Relaxed structures: Y2HfGa2

The outermost plane of Ga on both faces of a (100) film of Y2HfGa2 was replaced by Al, In or Pb. The film has 20 atoms in its cell. They relaxed, at the in-plane lattice that an earlier step gave it.

A (100) film of Y2HfGa2, about 14 Å thick (on the ordered crystal's own axes), relaxed in PBEsol:
20
Lattice="7.2631 0 0 0 4.2645 0 0 0 26.45" pbc="T T F"
Y 5.972 0 6.658
Ga 0.949 2.132 6.946
Hf 3.597 2.132 7.92
Ga 6.296 2.132 8.686
Y 1.307 0 9.052
Y 4.907 0 10.164
Ga 2.724 2.132 10.535
Hf 0.016 2.132 11.365
Ga 4.552 2.132 12.366
Y 2.365 0 12.707
Y 5.997 0 13.743
Ga 0.92 2.132 14.084
Hf 3.647 2.132 15.085
Ga 6.355 2.132 15.915
Y 1.276 0 16.286
Y 4.939 0 17.398
Ga 2.664 2.132 17.764
Hf 7.228 2.132 18.53
Ga 4.581 2.132 19.504
Y 2.34 0 19.792

A (100) film of Y2HfGa2, about 14 Å thick (on the ordered crystal's own axes), relaxed in r2SCAN:
20
Lattice="7.2631 0 0 0 4.2645 0 0 0 26.45" pbc="T T F"
Y 6.012 0 6.468
Ga 0.919 2.132 6.795
Hf 3.59 2.132 7.774
Ga 6.309 2.132 8.614
Y 1.288 0 8.98
Y 4.908 0 10.08
Ga 2.734 2.132 10.458
Hf 0.015 2.132 11.353
Ga 4.542 2.132 12.338
Y 2.368 0 12.674
Y 6 0 13.776
Ga 0.91 2.132 14.112
Hf 3.646 2.132 15.097
Ga 6.365 2.132 15.992
Y 1.276 0 16.37
Y 4.92 0 17.47
Ga 2.678 2.132 17.836
Hf 7.221 2.132 18.675
Ga 4.55 2.132 19.655
Y 2.38 0 19.982

A (100) film of Y2HfGa2, about 14 Å thick (on the ordered crystal's own axes), with Al for the outermost Ga, relaxed in PBEsol:
20
Lattice="7.2631 0 0 0 4.2645 0 0 0 26.1348" pbc="T T F"
Y 5.848 0 6.475
Al 0.948 2.132 6.643
Hf 3.639 2.132 7.854
Ga 6.344 2.132 8.488
Y 1.331 0 8.85
Y 4.931 0 10.034
Ga 2.715 2.132 10.413
Hf 0.018 2.132 11.167
Ga 4.55 2.132 12.223
Y 2.36 0 12.559
Y 5.992 0 13.576
Ga 0.918 2.132 13.912
Hf 3.649 2.132 14.968
Ga 6.347 2.132 15.721
Y 1.299 0 16.101
Y 4.963 0 17.285
Ga 2.712 2.132 17.646
Hf 0.008 2.132 18.281
Al 4.58 2.132 19.492
Y 2.217 0 19.66

A (100) film of Y2HfGa2, about 14 Å thick (on the ordered crystal's own axes), with Al for the outermost Ga, relaxed in r2SCAN:
20
Lattice="7.2631 0 0 0 4.2645 0 0 0 26.1348" pbc="T T F"
Y 5.877 0 6.281
Al 0.904 2.132 6.497
Hf 3.628 2.132 7.702
Ga 6.352 2.132 8.423
Y 1.306 0 8.786
Y 4.933 0 9.949
Ga 2.734 2.132 10.329
Hf 0.026 2.132 11.159
Ga 4.553 2.132 12.192
Y 2.372 0 12.526
Y 6.003 0 13.609
Ga 0.921 2.132 13.943
Hf 3.657 2.132 14.976
Ga 6.366 2.132 15.806
Y 1.301 0 16.186
Y 4.937 0 17.349
Ga 2.72 2.132 17.711
Hf 7.26 2.132 18.433
Al 4.536 2.132 19.638
Y 2.246 0 19.854

A (100) film of Y2HfGa2, about 14 Å thick (on the ordered crystal's own axes), with In for the outermost Ga, relaxed in PBEsol:
20
Lattice="7.2631 0 0 0 4.2645 0 0 0 26.1348" pbc="T T F"
Y 5.756 0 6.427
In 0.999 2.132 6.374
Hf 3.662 2.132 7.881
Ga 6.351 2.132 8.479
Y 1.327 0 8.842
Y 4.94 0 10.036
Ga 2.712 2.132 10.419
Hf 0.026 2.132 11.151
Ga 4.551 2.132 12.224
Y 2.36 0 12.564
Y 5.992 0 13.571
Ga 0.919 2.132 13.911
Hf 3.657 2.132 14.984
Ga 6.344 2.132 15.716
Y 1.309 0 16.099
Y 4.958 0 17.293
Ga 2.719 2.132 17.656
Hf 0.031 2.132 18.254
Y 2.125 0 19.708
In 4.631 2.132 19.761

A (100) film of Y2HfGa2, about 14 Å thick (on the ordered crystal's own axes), with In for the outermost Ga, relaxed in r2SCAN:
20
Lattice="7.2631 0 0 0 4.2645 0 0 0 26.1348" pbc="T T F"
In 0.971 2.132 6.213
Y 5.777 0 6.257
Hf 3.653 2.132 7.751
Ga 6.35 2.132 8.412
Y 1.306 0 8.772
Y 4.938 0 9.964
Ga 2.73 2.132 10.344
Hf 0.033 2.132 11.131
Ga 4.555 2.132 12.198
Y 2.371 0 12.536
Y 6.002 0 13.599
Ga 0.923 2.132 13.937
Hf 3.664 2.132 15.003
Ga 6.362 2.132 15.791
Y 1.307 0 16.17
Y 4.938 0 17.363
Ga 2.718 2.132 17.723
Hf 0.022 2.132 18.384
Y 2.145 0 19.878
In 4.603 2.132 19.921

A (100) film of Y2HfGa2, about 14 Å thick (on the ordered crystal's own axes), with Pb for the outermost Ga, relaxed in PBEsol:
20
Lattice="7.2631 0 0 0 4.2645 0 0 0 26.1348" pbc="T T F"
Pb 0.991 2.132 6.264
Y 5.793 0 6.439
Hf 3.605 2.132 7.835
Ga 6.372 2.132 8.469
Y 1.292 0 8.878
Y 4.948 0 9.992
Ga 2.712 2.132 10.393
Hf 0.031 2.132 11.212
Ga 4.569 2.132 12.193
Y 2.372 0 12.561
Y 6.004 0 13.573
Ga 0.937 2.132 13.942
Hf 3.663 2.132 14.923
Ga 6.343 2.132 15.742
Y 1.316 0 16.143
Y 4.923 0 17.257
Ga 2.741 2.132 17.665
Hf 7.236 2.132 18.3
Y 2.161 0 19.696
Pb 4.622 2.132 19.871

A (100) film of Y2HfGa2, about 14 Å thick (on the ordered crystal's own axes), with Pb for the outermost Ga, relaxed in r2SCAN:
20
Lattice="7.2631 0 0 0 4.2645 0 0 0 26.1348" pbc="T T F"
Pb 0.986 2.132 6.166
Y 5.808 0 6.297
Hf 3.591 2.132 7.702
Ga 6.357 2.132 8.398
Y 1.271 0 8.818
Y 4.939 0 9.925
Ga 2.733 2.132 10.323
Hf 0.043 2.132 11.193
Ga 4.571 2.132 12.172
Y 2.386 0 12.537
Y 6.018 0 13.598
Ga 0.939 2.132 13.963
Hf 3.674 2.132 14.941
Ga 6.365 2.132 15.812
Y 1.308 0 16.21
Y 4.902 0 17.317
Ga 2.725 2.132 17.737
Hf 7.222 2.132 18.432
Y 2.176 0 19.838
Pb 4.617 2.132 19.969
